Relaxed structures from a DFT study of Be on Al's site in Al2O3 (R-3c)

They can include metastable forms and reference structures, such as a clean host or a free molecule. Learned potentials proposed many of the starting structures, and made any amorphous part.

A periodic cell (Al31BeO48, charge +3), relaxed in DD-RSH-CAM:
80
Lattice="-4.7595 -8.2436 0 -9.5189 0 0 -4.7595 -2.7479 -8.6638" pbc="T T T"
Al -9.658 -8.037 -8.592
Al -7.179 -4.14 -8.481
Al -14.235 -8.209 -8.442
Al -11.967 -4.097 -8.396
O -13.368 -9.619 -7.613
O -16 -8.357 -7.617
O -11.135 -8.377 -7.593
O -13.539 -6.765 -7.568
O -8.823 -6.758 -7.611
O -10.995 -5.473 -7.591
O -6.228 -5.482 -7.603
O -13.616 -4.259 -7.574
O -8.824 -4.226 -7.61
O -6.456 -2.679 -7.588
O -11.293 -2.533 -7.556
Be -5.21 -3.343 -6.915
Al -7.164 -6.809 -6.773
Al -9.513 -2.765 -6.752
Al -11.876 -6.869 -6.744
Al -11.97 -9.636 -6.363
O -9.145 -10.21 -6.313
Al -9.523 -5.489 -6.281
Al -16.418 -9.464 -6.21
Al -14.238 -5.553 -6.243
O -7.842 -8.107 -5.467
O -7.86 -5.603 -5.45
O -12.901 -2.44 -5.452
O -14.905 -9.716 -5.399
O -10.104 -9.68 -5.447
O -12.566 -8.154 -5.431
O -15.176 -6.889 -5.423
O -10.414 -6.857 -5.416
O -12.592 -5.614 -5.404
O -10.256 -3.99 -5.443
O -5.468 -4.002 -5.433
O -8.041 -2.748 -5.439
Al -7.135 -4.128 -4.611
Al -14.21 -8.225 -4.545
Al -9.422 -8.115 -4.516
Al -11.772 -4.276 -4.476
Al -11.86 -6.916 -4.103
Al -7.071 -6.843 -4.111
Al -9.477 -2.728 -4.083
Al -4.766 -2.796 -3.957
O -10.927 -8.259 -3.28
O -6.184 -8.231 -3.261
O -13.51 -6.986 -3.256
O -8.726 -6.965 -3.261
O -6.382 -5.358 -3.279
O -8.574 -4.11 -3.269
O -3.784 -4.144 -3.273
O -11.184 -2.869 -3.317
O -6.413 -2.83 -3.271
O -4.015 -1.26 -3.25
O -11.142 -5.427 -3.211
O -8.762 -1.242 -3.238
Al -4.747 -5.522 -2.481
Al -9.466 -5.486 -2.42
Al -7.128 -1.357 -2.394
Al -2.349 -1.366 -2.434
Al -7.159 -4.085 -1.951
Al -9.48 -8.261 -1.936
Al -14.275 -8.249 -1.917
Al -11.888 -4.114 -1.876
O -5.492 -4.151 -1.161
O -7.851 -8.36 -1.108
O -10.162 -6.749 -1.12
O -5.458 -6.728 -1.061
O -8.035 -5.475 -1.093
O -10.237 -4.239 -1.082
O -7.872 -2.601 -1.088
O -3.126 -2.632 -1.104
O -10.45 -1.379 -1.109
O -5.707 -1.315 -1.08
O -12.647 -8.3 -1.033
O -12.841 -5.514 -1.03
Al -11.751 -6.857 -0.39
Al -7.136 -6.886 -0.297
Al -9.525 -2.741 -0.253
Al -4.795 -2.664 -0.258

A periodic cell (Al31BeO48, charge +1), relaxed in DD-RSH-CAM:
80
Lattice="-4.7595 -8.2436 0 -9.5189 0 0 -4.7595 -2.7479 -8.6638" pbc="T T T"
Al -14.263 -8.258 -8.418
Al -9.523 -8.191 -8.448
Al -11.777 -4.054 -8.434
Al -7.098 -4.074 -8.418
O -13.339 -9.608 -7.58
O -8.592 -9.527 -7.608
O -15.913 -8.31 -7.604
O -11.171 -8.325 -7.593
O -13.559 -6.652 -7.59
O -8.765 -6.721 -7.596
O -10.972 -5.456 -7.566
O -6.121 -5.41 -7.561
O -8.757 -4.221 -7.59
O -11.105 -2.571 -7.628
O -6.373 -2.575 -7.609
Be -4.908 -2.307 -6.979
O -13.329 -3.669 -6.877
Al -11.91 -6.859 -6.744
Al -7.122 -6.844 -6.726
Al -9.487 -2.747 -6.736
Al -16.627 -9.578 -6.369
Al -11.887 -9.639 -6.259
Al -9.515 -5.518 -6.261
Al -14.331 -5.442 -6.112
O -12.743 -3.028 -5.718
O -10.193 -9.793 -5.481
O -15.03 -9.751 -5.43
O -12.634 -8.162 -5.42
O -7.855 -8.176 -5.433
O -15.217 -6.891 -5.399
O -10.443 -6.904 -5.428
O -12.632 -5.664 -5.398
O -7.881 -5.65 -5.408
O -10.223 -4.039 -5.418
O -8.071 -2.757 -5.407
O -5.579 -4.118 -5.211
Al -14.289 -8.272 -4.572
Al -9.507 -8.296 -4.609
Al -11.84 -4.245 -4.554
Al -7.209 -4.171 -4.527
Al -11.905 -6.933 -4.102
Al -7.146 -6.905 -4.073
Al -9.531 -2.757 -4.104
Al -4.897 -2.828 -4.119
O -10.981 -8.287 -3.258
O -8.801 -7.028 -3.255
O -11.177 -5.428 -3.264
O -3.836 -4.133 -3.28
O -11.202 -2.884 -3.302
O -4.04 -1.337 -3.326
O -6.223 -8.279 -3.244
O -13.56 -7.013 -3.247
O -6.469 -5.426 -3.178
O -8.628 -4.132 -3.228
O -6.477 -2.867 -3.187
O -8.811 -1.279 -3.235
Al -9.531 -5.533 -2.418
Al -4.782 -5.514 -2.425
Al -7.168 -1.373 -2.397
Al -2.413 -1.4 -2.437
Al -11.941 -4.133 -1.961
Al -9.519 -8.252 -1.947
Al -14.295 -8.25 -1.922
Al -7.147 -4.122 -1.89
O -7.858 -8.368 -1.105
O -10.248 -6.765 -1.108
O -5.487 -6.75 -1.092
O -12.836 -5.486 -1.118
O -8.089 -5.481 -1.056
O -10.291 -4.281 -1.122
O -5.484 -4.213 -1.076
O -3.079 -2.634 -1.101
O -5.669 -1.374 -1.087
O -12.637 -8.366 -1.038
O -7.903 -2.591 -0.989
O -10.404 -1.388 -1.042
Al -7.13 -6.856 -0.25
Al -11.907 -6.833 -0.292
Al -9.595 -2.87 -0.335
Al -4.716 -2.732 -0.245

A periodic cell (Al31BeO48, net moment 1 μB), relaxed in DD-RSH-CAM:
80
Lattice="-4.7595 -8.2436 0 -9.5189 0 0 -4.7595 -2.7479 -8.6638" pbc="T T T"
Al -14.277 -8.255 -8.413
Al -9.51 -8.239 -8.429
Al -11.892 -4.119 -8.422
Al -7.134 -4.12 -8.417
O -8.614 -9.662 -7.637
O -13.323 -9.626 -7.58
O -15.939 -8.366 -7.586
O -11.147 -8.37 -7.576
O -8.787 -6.758 -7.576
O -13.533 -6.75 -7.597
O -10.973 -5.497 -7.576
O -6.204 -5.495 -7.572
O -13.583 -4.195 -7.608
O -8.783 -4.231 -7.571
O -6.325 -2.659 -7.588
O -11.174 -2.642 -7.574
Be -4.725 -2.729 -7.446
Al -11.878 -6.891 -6.73
Al -7.137 -6.89 -6.733
Al -9.513 -2.734 -6.729
Al -14.237 -5.532 -6.335
Al -9.522 -5.492 -6.251
Al -16.734 -9.689 -6.235
Al -11.801 -9.653 -6.229
O -15.006 -9.738 -5.419
O -12.615 -8.134 -5.425
O -7.877 -8.139 -5.419
O -15.196 -6.872 -5.437
O -10.448 -6.859 -5.406
O -12.633 -5.608 -5.431
O -7.885 -5.615 -5.397
O -10.238 -4.008 -5.4
O -8.047 -2.762 -5.412
O -10.278 -9.701 -5.288
O -5.531 -4.164 -5.258
O -12.776 -2.75 -5.305
Al -14.27 -8.246 -4.602
Al -9.531 -8.231 -4.553
Al -11.904 -4.119 -4.564
Al -7.26 -4.129 -4.486
Al -11.903 -6.866 -4.089
Al -7.143 -6.881 -4.101
Al -9.551 -2.724 -4.087
Al -4.715 -2.667 -4.142
O -6.21 -8.242 -3.26
O -13.557 -6.975 -3.26
O -6.416 -5.377 -3.261
O -8.787 -1.252 -3.256
O -10.977 -8.21 -3.211
O -8.786 -6.965 -3.238
O -11.178 -5.375 -3.246
O -8.621 -4.107 -3.226
O -3.853 -4.113 -3.248
O -11.159 -2.859 -3.207
O -6.42 -2.87 -3.228
O -4.022 -1.226 -3.209
Al -9.528 -5.495 -2.393
Al -4.755 -5.484 -2.411
Al -7.128 -1.366 -2.413
Al -2.376 -1.364 -2.399
Al -14.272 -8.235 -1.961
Al -9.51 -8.241 -1.914
Al -11.904 -4.114 -1.925
Al -7.126 -4.103 -1.894
O -12.628 -8.354 -1.088
O -7.853 -8.351 -1.065
O -10.234 -6.753 -1.071
O -5.489 -6.756 -1.099
O -12.823 -5.492 -1.088
O -8.056 -5.487 -1.078
O -10.249 -4.24 -1.074
O -5.482 -4.236 -1.069
O -7.865 -2.627 -1.075
O -3.101 -2.629 -1.068
O -10.437 -1.365 -1.092
O -5.681 -1.372 -1.071
Al -9.522 -2.747 -0.277
Al -11.89 -6.865 -0.24
Al -7.135 -6.859 -0.236
Al -4.752 -2.742 -0.233

A periodic cell (Al31BeO48, charge +2, net moment 1 μB), relaxed in DD-RSH-CAM:
80
Lattice="-4.7595 -8.2436 0 -9.5189 0 0 -4.7595 -2.7479 -8.6638" pbc="T T T"
Al -9.52 -8.185 -8.456
Al -11.733 -4.063 -8.493
Al -14.267 -8.263 -8.427
Al -7.098 -4.064 -8.421
O -13.345 -9.607 -7.583
O -8.598 -9.524 -7.612
O -15.917 -8.318 -7.611
O -11.161 -8.335 -7.596
O -8.765 -6.717 -7.603
O -13.543 -6.648 -7.595
O -10.971 -5.456 -7.579
O -8.76 -4.216 -7.595
O -11.141 -2.592 -7.616
O -6.378 -2.574 -7.6
O -6.097 -5.394 -7.549
Be -4.918 -2.273 -6.989
Al -11.876 -6.872 -6.749
Al -7.13 -6.848 -6.742
O -13.468 -3.635 -6.749
Al -9.502 -2.748 -6.744
Al -16.64 -9.58 -6.365
Al -11.9 -9.637 -6.263
Al -9.519 -5.509 -6.272
Al -14.269 -5.56 -6.196
O -12.794 -3.013 -5.639
O -10.201 -9.839 -5.46
O -15.037 -9.752 -5.432
O -12.633 -8.161 -5.427
O -7.864 -8.168 -5.436
O -15.214 -6.901 -5.419
O -10.439 -6.902 -5.439
O -12.626 -5.666 -5.409
O -7.888 -5.643 -5.417
O -10.232 -4.035 -5.419
O -8.072 -2.764 -5.412
O -5.586 -4.219 -5.135
Al -14.286 -8.274 -4.574
Al -9.512 -8.28 -4.611
Al -11.845 -4.242 -4.553
Al -7.324 -4.161 -4.494
Al -11.903 -6.928 -4.107
Al -7.148 -6.91 -4.095
Al -9.569 -2.735 -4.108
Al -4.853 -2.756 -4.037
O -10.971 -8.278 -3.272
O -6.22 -8.266 -3.252
O -13.555 -7.007 -3.257
O -8.794 -7.011 -3.259
O -11.183 -5.419 -3.265
O -6.43 -5.383 -3.261
O -3.853 -4.121 -3.279
O -11.212 -2.875 -3.295
O -4.027 -1.302 -3.303
O -8.646 -4.114 -3.219
O -6.475 -2.86 -3.198
O -8.814 -1.273 -3.247
Al -9.535 -5.531 -2.42
Al -4.765 -5.514 -2.421
Al -7.169 -1.355 -2.425
Al -2.394 -1.382 -2.421
Al -11.935 -4.125 -1.956
Al -14.292 -8.238 -1.931
Al -9.505 -8.237 -1.945
Al -7.14 -4.092 -1.869
O -12.63 -8.366 -1.052
O -7.851 -8.358 -1.103
O -10.245 -6.761 -1.104
O -5.492 -6.738 -1.11
O -12.834 -5.481 -1.121
O -8.074 -5.472 -1.073
O -10.287 -4.281 -1.119
O -5.482 -4.206 -1.084
O -3.067 -2.629 -1.095
O -5.651 -1.376 -1.109
O -7.897 -2.582 -0.998
O -10.399 -1.377 -1.05
Al -9.592 -2.857 -0.364
Al -7.13 -6.851 -0.257
Al -11.912 -6.833 -0.293
Al -4.697 -2.73 -0.25

A periodic cell (Al31BeO48, charge -1), relaxed in HSE06:
80
Lattice="-4.7595 -8.2436 0 -9.5189 0 0 -4.7595 -2.7479 -8.6638" pbc="T T T"
Al -14.276 -8.245 -8.404
Al -9.517 -8.248 -8.421
Al -11.898 -4.122 -8.42
Al -7.135 -4.122 -8.42
O -8.625 -9.671 -7.615
O -13.335 -9.624 -7.58
O -15.941 -8.369 -7.579
O -11.16 -8.354 -7.575
O -8.787 -6.763 -7.572
O -13.553 -6.739 -7.58
O -10.979 -5.496 -7.572
O -6.219 -5.492 -7.575
O -13.577 -4.181 -7.615
O -8.784 -4.23 -7.571
O -11.17 -2.644 -7.576
O -6.348 -2.637 -7.616
Be -4.757 -2.748 -7.399
Al -11.914 -6.873 -6.725
Al -7.128 -6.884 -6.725
Al -9.51 -2.734 -6.725
Al -16.727 -9.685 -6.233
Al -11.803 -9.648 -6.233
Al -9.516 -5.497 -6.243
Al -14.296 -5.403 -6.233
O -15.005 -9.735 -5.42
O -12.622 -8.133 -5.421
O -7.874 -8.143 -5.42
O -15.202 -6.869 -5.421
O -10.445 -6.859 -5.401
O -12.627 -5.598 -5.418
O -7.873 -5.62 -5.4
O -10.232 -4.015 -5.401
O -8.048 -2.752 -5.419
O -10.275 -9.671 -5.32
O -5.523 -4.07 -5.319
O -12.751 -2.753 -5.32
Al -14.276 -8.245 -4.602
Al -9.522 -8.245 -4.552
Al -11.893 -4.117 -4.551
Al -7.133 -4.128 -4.551
Al -4.757 -2.75 -4.25
Al -11.899 -6.87 -4.09
Al -7.137 -6.875 -4.09
Al -9.514 -2.749 -4.09
O -6.214 -8.253 -3.256
O -13.553 -6.978 -3.255
O -8.782 -1.259 -3.256
O -10.982 -8.215 -3.207
O -8.786 -6.977 -3.238
O -11.165 -5.389 -3.239
O -6.431 -5.408 -3.207
O -8.599 -4.124 -3.239
O -3.824 -4.123 -3.227
O -11.136 -2.867 -3.206
O -6.413 -2.869 -3.227
O -4.035 -1.254 -3.228
Al -9.517 -5.497 -2.393
Al -4.759 -5.483 -2.416
Al -7.125 -1.381 -2.416
Al -2.39 -1.383 -2.416
Al -14.275 -8.245 -1.955
Al -9.513 -8.254 -1.922
Al -11.904 -4.121 -1.922
Al -7.13 -4.117 -1.922
O -12.627 -8.357 -1.087
O -7.862 -8.356 -1.075
O -10.238 -6.762 -1.068
O -5.485 -6.764 -1.089
O -12.819 -5.5 -1.076
O -8.062 -5.49 -1.068
O -10.249 -4.241 -1.067
O -5.483 -4.237 -1.066
O -7.868 -2.637 -1.076
O -3.106 -2.636 -1.067
O -10.438 -1.373 -1.088
O -5.683 -1.376 -1.067
Al -11.894 -6.871 -0.233
Al -7.137 -6.868 -0.233
Al -9.518 -2.75 -0.233
Al -4.757 -2.748 -0.23

A periodic cell (Al31BeO48, charge -1), relaxed in DD-RSH-CAM:
80
Lattice="-4.7595 -8.2436 0 -9.5189 0 0 -4.7595 -2.7479 -8.6638" pbc="T T T"
Al -14.276 -8.244 -8.408
Al -9.517 -8.245 -8.423
Al -11.897 -4.121 -8.424
Al -7.136 -4.121 -8.424
O -8.618 -9.665 -7.624
O -13.338 -9.622 -7.582
O -15.939 -8.368 -7.581
O -11.16 -8.356 -7.575
O -8.787 -6.761 -7.573
O -13.551 -6.742 -7.58
O -10.977 -5.495 -7.574
O -6.219 -5.489 -7.575
O -13.576 -4.191 -7.624
O -8.785 -4.233 -7.573
O -11.171 -2.643 -7.574
O -6.356 -2.634 -7.624
Be -4.756 -2.749 -7.398
Al -11.912 -6.871 -6.724
Al -7.127 -6.885 -6.724
Al -9.507 -2.734 -6.724
Al -16.728 -9.686 -6.232
Al -11.804 -9.648 -6.233
Al -9.518 -5.498 -6.244
Al -14.299 -5.402 -6.233
O -15.001 -9.738 -5.419
O -12.621 -8.127 -5.419
O -7.874 -8.142 -5.418
O -15.206 -6.872 -5.418
O -10.446 -6.859 -5.4
O -12.629 -5.598 -5.418
O -7.874 -5.623 -5.401
O -10.23 -4.012 -5.401
O -8.047 -2.753 -5.417
O -10.283 -9.667 -5.31
O -5.523 -4.077 -5.308
O -12.744 -2.75 -5.308
Al -14.276 -8.246 -4.601
Al -9.525 -8.247 -4.549
Al -11.893 -4.116 -4.549
Al -7.132 -4.131 -4.549
Al -4.757 -2.749 -4.252
Al -11.899 -6.866 -4.089
Al -7.139 -6.875 -4.089
Al -9.512 -2.748 -4.089
O -6.213 -8.252 -3.256
O -13.555 -6.981 -3.255
O -8.782 -1.257 -3.255
O -10.983 -8.215 -3.208
O -8.788 -6.978 -3.238
O -11.162 -5.387 -3.238
O -6.429 -5.407 -3.206
O -8.599 -4.125 -3.239
O -3.82 -4.128 -3.227
O -11.138 -2.869 -3.207
O -6.42 -2.872 -3.226
O -4.031 -1.247 -3.226
Al -9.516 -5.497 -2.393
Al -4.756 -5.483 -2.414
Al -7.124 -1.381 -2.414
Al -2.388 -1.383 -2.414
Al -14.277 -8.245 -1.954
Al -9.515 -8.253 -1.925
Al -11.906 -4.122 -1.924
Al -7.132 -4.117 -1.924
O -12.627 -8.358 -1.089
O -7.864 -8.357 -1.077
O -10.238 -6.76 -1.07
O -5.485 -6.76 -1.088
O -12.819 -5.5 -1.075
O -8.062 -5.491 -1.069
O -10.249 -4.242 -1.07
O -5.484 -4.238 -1.069
O -7.867 -2.635 -1.076
O -3.105 -2.635 -1.068
O -10.438 -1.374 -1.087
O -5.682 -1.377 -1.068
Al -11.892 -6.871 -0.233
Al -7.139 -6.869 -0.233
Al -9.517 -2.754 -0.233
Al -4.757 -2.75 -0.233
